Relaxed structures: WTaGeSi3

Shear strain was applied to WTaGeSi3 between [100] and [001]. The strain is the decrease of the right angle between them, in hundredths of a radian. Only the atoms relaxed in the strained cells.

WTaGeSi3 (P4mm), +2.25% shear strain between [100] and [001], relaxed in PBEsol (VASP):
{"group": "Pm", "cell": {"a": 3.255, "b": 3.255, "c": 8.075, "beta": 91.29}, "sites": [["Ge", "1b", 0.4987, 0.5, 0.8367], ["Si", "1a", 0.0017, 0, 0.6631], ["Si", "1a", 0.9988, 0, 0.3292], ["Si", "1b", 0.5007, 0.5, 0.1666], ["Ta", "1b", 0.5002, 0.5, 0.4982], ["W", "1a", 0.9999, 0, 0.0062]]}

WTaGeSi3 (P4mm), +4.5% shear strain between [100] and [001], relaxed in PBEsol (VASP):
{"group": "Pm", "cell": {"a": 3.256, "b": 3.255, "c": 8.076, "beta": 92.58}, "sites": [["Ge", "1b", 0.4974, 0.5, 0.8367], ["Si", "1a", 0.0035, 0, 0.663], ["Si", "1a", 0.9976, 0, 0.3292], ["Si", "1b", 0.5015, 0.5, 0.1666], ["Ta", "1b", 0.5003, 0.5, 0.4982], ["W", "1a", 0.9997, 0, 0.0062]]}

WTaGeSi3 (P4mm), +6.75% shear strain between [100] and [001], relaxed in PBEsol (VASP):
{"group": "Pm", "cell": {"a": 3.257, "b": 3.255, "c": 8.079, "beta": 93.87}, "sites": [["Ge", "1b", 0.496, 0.5, 0.8368], ["Si", "1a", 0.0054, 0, 0.6628], ["Si", "1a", 0.9963, 0, 0.3293], ["Si", "1b", 0.5023, 0.5, 0.1666], ["Ta", "1b", 0.5005, 0.5, 0.4982], ["W", "1a", 0.9996, 0, 0.0063]]}
